Relaxed structures: CuNiAl12

A uniaxial stress strained CuNiAl12 along [11-20]. Positive strain is tensile. The atoms and the rest of the lattice relaxed, so that the only stress is the imposed one.

CuNiAl12 (R-3), -0.5% uniaxial strain along [11-20], relaxed in r2SCAN (VASP):
{"group": "P-1", "cell": {"a": 6.183, "b": 6.185, "c": 6.192, "alpha": 72.39, "beta": 72.42, "gamma": 72.03}, "sites": [["Al", "2i", 0.0749, 0.7812, 0.6533], ["Al", "2i", 0.145, 0.5757, 0.2795], ["Al", "2i", 0.2181, 0.3462, 0.9259], ["Al", "2i", 0.2798, 0.1448, 0.5753], ["Al", "2i", 0.3464, 0.9253, 0.2188], ["Al", "2i", 0.424, 0.7207, 0.8557], ["Cu", "1h", 0.5, 0.5, 0.5], ["Ni", "1a", 0, 0, 0]]}

CuNiAl12 (R-3), -0.5% uniaxial strain along [11-20], relaxed in PBEsol (VASP):
{"group": "P-1", "cell": {"a": 6.207, "b": 6.21, "c": 6.215, "alpha": 72.34, "beta": 72.37, "gamma": 71.97}, "sites": [["Al", "2i", 0.0755, 0.7807, 0.6541], ["Al", "2i", 0.1454, 0.5759, 0.2791], ["Al", "2i", 0.2186, 0.3454, 0.9253], ["Al", "2i", 0.2793, 0.1451, 0.5756], ["Al", "2i", 0.3456, 0.9246, 0.2194], ["Al", "2i", 0.4237, 0.7211, 0.8553], ["Cu", "1h", 0.5, 0.5, 0.5], ["Ni", "1a", 0, 0, 0]]}

CuNiAl12 (R-3), -1% uniaxial strain along [11-20], relaxed in r2SCAN (VASP):
{"group": "P-1", "cell": {"a": 6.178, "b": 6.182, "c": 6.197, "alpha": 72.38, "beta": 72.45, "gamma": 71.67}, "sites": [["Al", "2i", 0.0753, 0.781, 0.653], ["Al", "2i", 0.1453, 0.5756, 0.2795], ["Al", "2i", 0.2176, 0.3461, 0.9262], ["Al", "2i", 0.28, 0.1448, 0.575], ["Al", "2i", 0.3464, 0.925, 0.219], ["Al", "2i", 0.4237, 0.721, 0.8561], ["Cu", "1h", 0.5, 0.5, 0.5], ["Ni", "1a", 0, 0, 0]]}

CuNiAl12 (R-3), -1% uniaxial strain along [11-20], relaxed in PBEsol (VASP):
{"group": "P-1", "cell": {"a": 6.202, "b": 6.208, "c": 6.219, "alpha": 72.34, "beta": 72.42, "gamma": 71.6}, "sites": [["Al", "2i", 0.0759, 0.7805, 0.6537], ["Al", "2i", 0.1457, 0.5759, 0.2791], ["Al", "2i", 0.2181, 0.3453, 0.9257], ["Al", "2i", 0.2796, 0.1451, 0.5752], ["Al", "2i", 0.3456, 0.9244, 0.2196], ["Al", "2i", 0.4233, 0.7213, 0.8558], ["Cu", "1h", 0.5, 0.5, 0.5], ["Ni", "1a", 0, 0, 0]]}

CuNiAl12 (R-3), -1.5% uniaxial strain along [11-20], relaxed in r2SCAN (VASP):
{"group": "P-1", "cell": {"a": 6.173, "b": 6.179, "c": 6.203, "alpha": 72.39, "beta": 72.5, "gamma": 71.31}, "sites": [["Al", "2i", 0.0756, 0.7808, 0.6526], ["Al", "2i", 0.1456, 0.5756, 0.2795], ["Al", "2i", 0.217, 0.3459, 0.9267], ["Al", "2i", 0.2803, 0.1448, 0.5745], ["Al", "2i", 0.3465, 0.9249, 0.2192], ["Al", "2i", 0.4233, 0.7212, 0.8565], ["Cu", "1h", 0.5, 0.5, 0.5], ["Ni", "1a", 0, 0, 0]]}

CuNiAl12 (R-3), -1.5% uniaxial strain along [11-20], relaxed in PBEsol (VASP):
{"group": "P-1", "cell": {"a": 6.198, "b": 6.206, "c": 6.225, "alpha": 72.36, "beta": 72.48, "gamma": 71.23}, "sites": [["Al", "2i", 0.0763, 0.7803, 0.6533], ["Al", "2i", 0.1461, 0.5759, 0.2791], ["Al", "2i", 0.2174, 0.3451, 0.9262], ["Al", "2i", 0.28, 0.1451, 0.5748], ["Al", "2i", 0.3456, 0.9243, 0.2198], ["Al", "2i", 0.423, 0.7216, 0.8563], ["Cu", "1h", 0.5, 0.5, 0.5], ["Ni", "1a", 0, 0, 0]]}

CuNiAl12 (R-3), -1.5% uniaxial strain along [11-20], other dimensions held, relaxed in r2SCAN (VASP):
{"group": "P-1", "cell": {"a": 6.156, "b": 6.156, "c": 6.188, "alpha": 72.3, "beta": 72.3, "gamma": 71.57}, "sites": [["Al", "2i", 0.0755, 0.7809, 0.6525], ["Al", "2i", 0.1453, 0.5755, 0.2796], ["Al", "2i", 0.2173, 0.3461, 0.9264], ["Al", "2i", 0.2803, 0.145, 0.5748], ["Al", "2i", 0.3467, 0.9251, 0.219], ["Al", "2i", 0.4234, 0.7211, 0.8563], ["Cu", "1h", 0.5, 0.5, 0.5], ["Ni", "1a", 0, 0, 0]]}

CuNiAl12 (R-3), -1.5% uniaxial strain along [11-20], other dimensions held, relaxed in PBEsol (VASP):
{"group": "P-1", "cell": {"a": 6.179, "b": 6.179, "c": 6.212, "alpha": 72.25, "beta": 72.25, "gamma": 71.52}, "sites": [["Al", "2i", 0.0761, 0.7804, 0.6532], ["Al", "2i", 0.1456, 0.5757, 0.2792], ["Al", "2i", 0.2178, 0.3453, 0.9258], ["Al", "2i", 0.28, 0.1453, 0.575], ["Al", "2i", 0.3459, 0.9245, 0.2195], ["Al", "2i", 0.4231, 0.7214, 0.8561], ["Cu", "1h", 0.5, 0.5, 0.5], ["Ni", "1a", 0, 0, 0]]}
